Relaxed structures: C8O4Se2

Hydrostatic pressure was applied to C8O4Se2. The atoms and the lattice relaxed at each pressure.

C8O4Se2 (Pnnm), relaxed in r2SCAN+D3(BJ) (our DFT code):
{"group": "Pnnm", "cell": {"a": 4.036, "b": 8.894, "c": 11.56}, "sites": [["C", "8h", 0.0875, 0.9333, 0.1184], ["C", "8h", 0.0982, 0.9255, 0.2479], ["O", "8h", 0.2104, 0.8429, 0.32], ["Se", "4g", 0.2494, 0.8106, 0]]}

C8O4Se2 (Pnnm), relaxed in rVV10 (our DFT code):
{"group": "Pnnm", "cell": {"a": 4.026, "b": 8.916, "c": 11.498}, "sites": [["C", "8h", 0.0876, 0.9329, 0.1203], ["C", "8h", 0.0963, 0.9249, 0.2506], ["O", "8h", 0.2048, 0.8405, 0.3244], ["Se", "4g", 0.246, 0.3085, 0.5]]}

C8O4Se2 (Pnnm), relaxed in HSE06+D3 (VASP) (doubtful: it relaxed to a cell whose proportions differ from the given one's by over 8%):
{"group": "Pnnm", "cell": {"a": 4.409, "b": 8.69, "c": 11.591}, "sites": [["C", "8h", 0.0857, 0.934, 0.1171], ["C", "8h", 0.096, 0.9261, 0.2456], ["O", "8h", 0.2052, 0.8433, 0.3174], ["Se", "4g", 0.2459, 0.8114, 0]]}

C8O4Se2 (Pnnm), at 0.5 GPa, relaxed in r2SCAN+D3(BJ) (our DFT code):
{"group": "Pnnm", "cell": {"a": 3.951, "b": 8.83, "c": 11.497}, "sites": [["C", "8h", 0.0899, 0.9329, 0.1188], ["C", "8h", 0.1013, 0.9255, 0.2488], ["O", "8h", 0.2182, 0.8432, 0.3216], ["Se", "4g", 0.2446, 0.3093, 0.5]]}

C8O4Se2 (Pnnm), at 0.5 GPa, relaxed in rVV10 (our DFT code):
{"group": "Pnnm", "cell": {"a": 3.946, "b": 8.867, "c": 11.449}, "sites": [["C", "8h", 0.0898, 0.9325, 0.1206], ["C", "8h", 0.0993, 0.925, 0.2513], ["O", "8h", 0.2124, 0.8411, 0.3256], ["Se", "4g", 0.2411, 0.3072, 0.5]]}

C8O4Se2 (Pnnm), at 0.5 GPa, relaxed in HSE06+D3 (VASP):
{"group": "Pnnm", "cell": {"a": 4.172, "b": 8.809, "c": 11.469}, "sites": [["C", "8h", 0.0877, 0.9339, 0.1182], ["C", "8h", 0.0987, 0.9265, 0.248], ["O", "8h", 0.2123, 0.8445, 0.3207], ["Se", "4g", 0.2492, 0.311, 0.5]]}

C8O4Se2 (Pnnm), at 1 GPa, relaxed in r2SCAN+D3(BJ) (our DFT code):
{"group": "Pnnm", "cell": {"a": 3.881, "b": 8.782, "c": 11.45}, "sites": [["C", "8h", 0.0917, 0.9326, 0.1191], ["C", "8h", 0.1037, 0.9254, 0.2495], ["O", "8h", 0.2241, 0.8434, 0.3228], ["Se", "4g", 0.2404, 0.308, 0.5]]}

C8O4Se2 (Pnnm), at 1 GPa, relaxed in rVV10 (our DFT code):
{"group": "Pnnm", "cell": {"a": 3.884, "b": 8.821, "c": 11.407}, "sites": [["C", "8h", 0.0917, 0.9323, 0.1207], ["C", "8h", 0.1018, 0.9251, 0.2519], ["O", "8h", 0.2187, 0.8415, 0.3267], ["Se", "4g", 0.2369, 0.3061, 0.5]]}

C8O4Se2 (Pnnm), at 1 GPa, relaxed in HSE06+D3 (VASP):
{"group": "Pnnm", "cell": {"a": 4.058, "b": 8.786, "c": 11.402}, "sites": [["C", "8h", 0.0896, 0.9335, 0.1186], ["C", "8h", 0.1011, 0.9264, 0.2491], ["O", "8h", 0.2181, 0.8445, 0.3225], ["Se", "4g", 0.2446, 0.3097, 0.5]]}

C8O4Se2 (Pnnm), at 2 GPa, relaxed in r2SCAN+D3(BJ) (our DFT code):
{"group": "Pnnm", "cell": {"a": 3.781, "b": 8.694, "c": 11.379}, "sites": [["C", "8h", 0.0947, 0.9319, 0.1194], ["C", "8h", 0.1073, 0.9253, 0.2504], ["O", "8h", 0.2334, 0.8436, 0.3245], ["Se", "4g", 0.2336, 0.3058, 0.5]]}

C8O4Se2 (Pnnm), at 2 GPa, relaxed in rVV10 (our DFT code):
{"group": "Pnnm", "cell": {"a": 3.795, "b": 8.731, "c": 11.346}, "sites": [["C", "8h", 0.0948, 0.9318, 0.1209], ["C", "8h", 0.1058, 0.9251, 0.2525], ["O", "8h", 0.2291, 0.8422, 0.3281], ["Se", "4g", 0.2299, 0.3041, 0.5]]}

C8O4Se2 (Pnnm), at 2 GPa, relaxed in HSE06+D3 (VASP):
{"group": "Pnnm", "cell": {"a": 3.914, "b": 8.725, "c": 11.307}, "sites": [["C", "8h", 0.0926, 0.9329, 0.1193], ["C", "8h", 0.1049, 0.9263, 0.2506], ["O", "8h", 0.2277, 0.8446, 0.3249], ["Se", "4g", 0.2369, 0.3078, 0.5]]}
